Orthorhombic CsBeBr2Cl from first principles

CsBeBr2Cl was derived from CsBeCl3 (Cmc21) by replacing 66.7% of the Cl by Br in an ordered pattern.

How was it computed?
We optimised the atoms and lattice with plane-wave r2SCAN in our DFT code, keeping the symmetry. We then ran the hybrid HSE06 (our DFT code) on the result. For comparison we relaxed it with PBEsol (our DFT code) and the machine-learned potential PET-OMAD-S.

Computing times, on virtual CPUs of a shared AMD EPYC server
Method | k-points | One run
r2SCAN (our DFT code) | 5×5×5 | 69 s on 1 CPU
PBEsol (our DFT code) | 5×5×5 | 38 s on 1 CPU
MS2 (VASP) | 5×5×5 | not given
DD-RSH-CAM (VASP) | 3×3×3 | not given
HSE06 (our DFT code) | 3×3×3 | 56 s on 1 CPU
PET-OMAD-S | n/a | under 1 s on 1 CPU
One run is the wall time to compute the 10-atom cell from scratch, at fixed geometry with those k-points, plus any analysis of its bands, orbitals and charges, which differs between methods. One run of DD-RSH-CAM (VASP) leaves out the run for its permittivity.

The formation energy's elemental references include the Br2 molecule.

Where are the atoms?
The crystal is orthorhombic (Cmc21). Its primitive cell in fractional coordinates:
a, b, c = 8.045, 8.045, 6.056 Å; α, β, γ = 90°, 90°, 123.63°
Be 0.4323 0.5677 0.9131
Be 0.5677 0.4323 0.4131
Cl 0.437 0.563 0.5599
Cl 0.563 0.437 0.0599
Br 0.5991 0.8794 0.0025
Br 0.4009 0.1206 0.5025
Br 0.1206 0.4009 0.0025
Br 0.8794 0.5991 0.5025
Cs 0.1314 0.8686 0.0047
Cs 0.8686 0.1314 0.5047

Cs has 6 Br at 3.61 to 3.71 Å; Be has 2 Br at 2.16 and 2 Cl at 2.06 to 2.14 Å.

What does the calculation predict?
Property | r2SCAN | HSE06 | PBEsol | PET-OMAD-S
Band gap (eV) | 5.52 | 6.04 | 4.75 | n/a
Formation energy (eV/atom) | −1.778 | n/a | −1.602 | −1.589
Volume per atom (Å³) | 32.64 | n/a | 31.95 | 31.95
Harmonic-mean electron mass (m_e) | 0.385 | n/a | 0.370 | n/a
Mean electronic permittivity | 2.67 | n/a | 2.86 | n/a

In r2SCAN the valence edge is mainly Br p. The hybrid DD-RSH-CAM in the program VASP disagrees on the band gap, giving 7.98 eV.

What is known of its stability?
At 0 K, r2SCAN finds a vibration that is very soft or unstable.